Crystal record: Ir5Al (P4/mmm)

This crystal was derived from Pt5Al (P4/mmm) by replacing Pt by Au, then replacing Au by Ir.

The geometry is from PBEsol (our DFT code, 420 eV cutoff) under symmetry constraints. Values from the hybrid HSE06 (our DFT code), the machine-learned potential PET-OMat-S and r2SCAN (VASP) follow a separate relaxation.

Computing times, on virtual CPUs of a shared AMD EPYC server
Method | k-points | One run
PBEsol (our DFT code) | 11×11×4 | 24 s on 1 CPU
r2SCAN (VASP) | 11×11×4 | not given
MS-B86bl (VASP) | 11×11×4 | not given
HSE06 (our DFT code) | 9×9×3 | 56 s on 2 CPUs
PET-OMat-S | n/a | under 1 s on 1 CPU
One run is the wall time to compute the 6-atom cell from scratch, at fixed geometry with those k-points, plus any analysis of its bands, orbitals and charges, which differs between methods.

A machine-learned potential finds that this structure, once disturbed, distorts and gains at least 236 meV per atom. HSE06 tends to make a metal's bands too wide and its moments too large, so a GGA is often nearer to measurement. The density of states is a broadened average over interpolated bands, and can be 20% or more from the value at the Fermi level itself.

Property | Method and value
Formation energy (eV/atom) | PBEsol gives 0.131, HSE06 gives 0.039, PET-OMat-S gives 0.062, r2SCAN gives 0.084
Volume per atom (Å³) | PBEsol gives 14.42, HSE06 gives 14.40, PET-OMat-S gives 14.88, r2SCAN gives 14.65
Density of states at E_F (states/eV per atom) | PBEsol gives 1.17, HSE06 gives 0.45, r2SCAN gives 1.03
Highest phonon at Γ (cm⁻¹) | PBEsol gives 333, HSE06 gives 365, PET-OMat-S gives 306, r2SCAN gives 339

It has no band gap in PBEsol, and the states at the Fermi level are mainly Ir d. It has none in HSE06 either.

At 0 K, PBEsol finds it unstable against strain. In PBEsol it is unstable against its elements.

data_Ir5Al
_symmetry_space_group_name_H-M 'P4/mmm'
_symmetry_Int_Tables_number 123
_cell_length_a 3.296
_cell_length_b 3.296
_cell_length_c 7.963
_cell_angle_alpha 90
_cell_angle_beta 90
_cell_angle_gamma 90
loop_
_atom_site_label
_atom_site_fract_x
_atom_site_fract_y
_atom_site_fract_z
Al1 0.5 0.5 0.5
Ir1 0 0 0
Ir2 0 0 0.3328
Ir3 0.5 0.5 0.1647